Monoclinic CsK3Sc2In2O8 from first principles

This crystal was built from K2ScInO4 (P2/m) by replacing 25% of the K by Cs in an ordered pattern.

How was it computed?
VASP relaxed the cell in HSE06, with PBE PAW potentials (O, K_sv, Sc_sv, In_d, Cs_sv), a 520 eV cutoff, Gaussian smearing of 0.02 eV, 25% exact exchange screened at 0.2 1/Å, and energies, forces and stresses corrected to twice the k-points along each axis by r2SCAN's change. A copy was also relaxed with r2SCAN (VASP) and the machine-learned potential SevenNet-l3i5.

Computing times, on virtual CPUs of a shared AMD EPYC server
Method | k-points | One run
HSE06 (VASP) | 2×2×2 | 7.5 min on 16 CPUs
r2SCAN (VASP) | 5×5×4 | 3.6 min on 8 CPUs
SevenNet-l3i5 | n/a | under 1 s on 1 CPU
One run is the wall time to compute the 16-atom cell from scratch, at fixed geometry with those k-points, plus any analysis of its bands, orbitals and charges, which differs between methods. Semilocal runs correct the energies, forces and stresses of HSE06 (VASP) for a coarse k-mesh, and a single run's time leaves them out.

The HSE06 k-mesh is coarse, which can put its gap about 0.1 eV off.

What does the calculation predict?
Property | HSE06 | r2SCAN | SevenNet-l3i5
Band gap (eV) | 4.17 | 3.24 | n/a
Formation energy (eV/atom) | −2.178 | −2.356 | −2.092
Volume per atom (Å³) | 14.90 | 14.94 | 15.34
Bulk modulus (GPa) | n/a | n/a | 84

In HSE06 the gap is indirect; the valence edge is mainly O p.

What is known of its stability?
At 0 K, SevenNet-l3i5 finds no imaginary vibration in a supercell of 64 atoms. Its HSE06 energy of mixing from K2ScInO4 and Cs2ScInO4 in the P2/m structure is +20 meV/atom.

Where are the atoms?
The crystal is monoclinic (C2/m). Its primitive cell in extended XYZ format, in Å:
16
Lattice="0 6.5801 0 5.7085 -3.29 -0.0115 -3.7692 0 -6.3372" pbc="T T T"
O 1.867 3.29 -2.04
O 1.879 0 -2.09
O 0.073 0 -4.308
O 0.06 3.29 -4.258
O 2.85 -1.629 -4.274
O 2.85 1.629 -4.274
O -0.911 1.661 -2.075
O -0.911 4.919 -2.075
Cs 0 0 0
K 0 3.29 0
K 2.854 1.645 -0.006
K 2.854 -1.645 -0.006
Sc 0.97 -1.645 -3.174
Sc 0.97 1.645 -3.174
In -1.885 0 -3.169
In -1.885 3.29 -3.169